Crystal record: Ta4CrMn (Amm2)

Ta4CrMn was built from Cr5Mn (Cmmm) by replacing 80% of the Cr by Ta in an ordered pattern.

VASP relaxed the cell in r2SCAN, with PBE PAW potentials (Cr, Mn_pv, Ta_pv), a 500 eV cutoff, Gaussian smearing of 0.1 eV. A copy was also relaxed with PBEsol (VASP) and the machine-learned potential PET-OMat-S.

Computing times, on virtual CPUs of a shared Intel Xeon server
Method | k-points | One run
r2SCAN (VASP) | 11×11×14 | not given
r2SCAN (GPAW) | 11×11×14 | 16 min on 8 CPUs
PBEsol (VASP) | 11×11×14 | not given
mBEEF (VASP) | 11×11×14 | not given
PET-OMat-S | n/a | under 1 s on 1 CPU
One run is the wall time to compute the 6-atom cell from scratch, at fixed geometry with those k-points, plus any analysis of its bands, orbitals and charges, which differs between methods.

The properties listed below are for a state with no moment on Cr or Mn. The formation energy's elemental references include antiferromagnetic fcc Mn. The density of states is a broadened average over interpolated bands, and can be 20% or more from the value at the Fermi level itself. A review of the runs doubts the formation energy from r2SCAN (VASP) and mBEEF (VASP), as a missing or small moment may come from starting with too little spin, or none.

Property | Method and value
Formation energy (eV/atom) | r2SCAN gives 0.079, PBEsol gives −0.031, PET-OMat-S gives −0.039
Volume per atom (Å³) | r2SCAN gives 15.66, PBEsol gives 15.33, PET-OMat-S gives 15.88
Bulk modulus (GPa) | PET-OMat-S gives 208
Density of states within 0.4 eV of E_F (states/eV per atom) | r2SCAN gives 0.87, PBEsol gives 0.89

It has no band gap in r2SCAN, and the states at the Fermi level are mainly Ta d and Cr d.

At 0 K, PET-OMat-S finds no imaginary vibration in a supercell of 24 atoms. In r2SCAN it is unstable against its elements.

The crystal is orthorhombic (Amm2). Its primitive cell in JSON:
{"lattice_angstrom": [[2.2577, -6.6575, 0.0], [2.2577, 6.6575, 0.0], [0.0, 0.0, 3.1259]], "species": ["Ta", "Ta", "Ta", "Ta", "Cr", "Mn"], "fractional": [[0.9912, 0.0088, 0.0], [0.6655, 0.3345, 0.0], [0.3432, 0.6568, 0.0], [0.1668, 0.8332, 0.5], [0.8338, 0.1662, 0.5], [0.4995, 0.5005, 0.5]]}